Computed properties of CuAgAs2O4 (P1)

CuAgAs2O4 was derived from CuAsO2 (C2) by replacing 50% of the Cu by Ag in an ordered pattern.

How was it computed?
Structure relaxed by r2SCAN in the program VASP. Also run on that structure: the hybrid HSE06 (VASP). Relaxed separately: PBEsol (VASP).

Computing times, on virtual CPUs of a shared Intel Xeon server
Method | k-points | One run
r2SCAN (VASP) | 7×7×5 | 4.4 min on 8 CPUs
PBEsol (VASP) | 7×7×5 | 3.6 min on 1 CPU
rSCAN (VASP) | 7×7×5 | 7.4 min on 6 CPUs
B1WC (VASP) | 4×4×3 | 4.3 min on 16 CPUs
HSE06 (VASP) | 4×4×3 | 5.1 min on 16 CPUs
One run is the wall time to compute the 8-atom cell from scratch, at fixed geometry with those k-points, plus any analysis of its bands, orbitals and charges, which differs between methods.

What does the calculation predict?
Band gap (eV): r2SCAN gives 2.26, HSE06 gives 3.38, PBEsol gives 2.02
Formation energy (eV/atom): r2SCAN gives −0.907, PBEsol gives −0.824
Volume per atom (Å³): r2SCAN gives 15.96, PBEsol gives 15.44
Mean static permittivity: PBEsol gives 9.4
Bulk modulus (GPa): r2SCAN gives 31, PBEsol gives 30
Harmonic-mean electron mass (m_e): r2SCAN gives 1.195, PBEsol gives 1.391

In r2SCAN the gap is indirect; the valence edge is mainly Cu d and O p.

What is known of its stability?
At 0 K, PBEsol finds no imaginary vibration at the zone centre. Its r2SCAN energy of mixing from CuAsO2 and AgAsO2 in the C2 structure is +29 meV/atom.

Where are the atoms?
data_CuAgAs2O4
_symmetry_space_group_name_H-M 'P1'
_symmetry_Int_Tables_number 1
_cell_length_a 4.564
_cell_length_b 5.028
_cell_length_c 6.62
_cell_angle_alpha 108.79
_cell_angle_beta 92
_cell_angle_gamma 115.03
loop_
_atom_site_label
_atom_site_fract_x
_atom_site_fract_y
_atom_site_fract_z
O1 0.333 0.5111 0.6572
O2 0.841 0.4441 0.3106
O3 0.449 0.5916 0.1004
O4 0.8783 0.4574 0.9024
Ag1 0.9148 0.7521 0.6683
Cu1 0.1139 0.2256 0.348
As1 0.8778 0.6939 0.1769
As2 0.1877 0.3244 0.8362